Trigonal KNiW2O8 from first principles

The starting structure is that of KFeMo2O8 (P-3m1), with Fe replaced by Ni, and Mo replaced by W.

VASP relaxed the atoms and the lattice in PBE+U, with PBE PAW potentials (O, K_sv, Ni_pv, W_sv), a 520 eV cutoff, Gaussian smearing of 0.05 eV, U = 6.2 eV on Ni d, U = 6.2 eV on W d and 5×5×2 k-points along the computed cell's own vectors. r2SCAN was run once at that geometry, with no U, from the same starting spins. The spins are collinear and spin–orbit coupling is left out, so no moment has an orbital part. An atom's moment is the part within a sphere round it, so the atoms' moments needn't add up to the cell's. In a test, such moments on V to Ni lay typically 0.2 to 0.4 μB from measured ordered moments. In a test, a search of spin orders like the one below ended with antiparallel spins for three in four known antiferromagnets, and with parallel ones for seven in eight ferromagnets.

Computing times, on virtual CPUs of a shared Intel Xeon server
Method | k-points | Work | Runs | Total CPU time
PBE+U (VASP) | 5×5×2 | 1 cell of 24 atoms, relaxed | 18 | 24 h
r2SCAN (VASP) | 5×5×2 | 1 cell of 24 atoms, fixed geometry | 1 | 89 min
A total includes any relaxation, mostly from another method's geometry, and further runs for band edges, spin states, other properties or references, whose cells and meshes can differ.

In a metal, r2SCAN tends to overstate moments. The PBE+U formation energy is against the pure elements, each relaxed by the same method but with no U on Ni or W. It includes the fitted corrections of Wang et al. (2021) that the Materials Project uses: −0.687 eV for each O, −2.541 eV for each Ni and −4.438 eV for each W. In a test on known compounds, such values lay typically 0.05 eV per atom from measured enthalpies, and over 0.18 in one case of ten. It doesn't show whether the crystal is stable against other compounds.

Property | Method and value
Net spin moment of the 24-atom cell | PBE+U gives 0.00 μB, r2SCAN gives 0.00 μB
Formation energy | PBE+U gives −1.853 eV/atom
Volume | PBE+U gives 17.84 Å³ per atom

In PBE+U the state given has antiparallel spins that cancel, and no gap or one of under 0.1 eV. Its spins started with sizes of 1 μB on Ni. The cell was doubled to hold this order. The crystal was first relaxed from a start with parallel spins, and two other patterns of signs were then tried at that geometry. The lower lay 43 meV per atom of Ni below the first state, so it was relaxed in its turn and is the one given. The first had parallel spins, with a net moment of 4.85 μB for this cell. An order that wasn't tried may lie lower. The relaxation kept the symmetry of the atoms and their starting spins. Any distortions of under 0.02 Å were then averaged out.

The crystal is trigonal (P-3m1). Its 24-atom cell in extended XYZ format, in Å:
24
Lattice="5.8556 0 0 -2.9278 5.0711 0 0 0 14.4164" pbc="T T T"
O 2.928 1.69 7.126
O 0 3.381 0.082
O 2.928 3.435 4.805
O 1.417 0.818 4.805
O -1.511 4.253 2.404
O 0 1.636 2.404
O 4.438 0.818 4.805
O 1.511 4.253 2.404
O 2.928 1.69 14.334
O 0 3.381 7.29
O 2.928 3.435 12.013
O 1.417 0.818 12.013
O -1.511 4.253 9.612
O 0 1.636 9.612
O 4.438 0.818 12.013
O 1.511 4.253 9.612
K 0 0 0
K 0 0 7.208
Ni 0 0 3.604
Ni 0 0 10.812
W 2.928 1.69 5.335
W 0 3.381 1.873
W 2.928 1.69 12.543
W 0 3.381 9.081

Spin moments in μB, in the same order of atoms:
PBE+U: −0.08 −0.08 −0.10 −0.10 −0.10 −0.10 −0.10 −0.10 0.08 0.08 0.10 0.10 0.10 0.10 0.10 0.10 0.00 0.00 1.75 −1.75 0.10 0.10 −0.10 −0.10
r2SCAN: 0.02 0.02 0.14 0.14 0.14 0.14 0.14 0.14 −0.02 −0.02 −0.14 −0.14 −0.14 −0.14 −0.14 −0.14 0.00 0.00 1.98 −1.98 0.00 0.00 0.00 0.00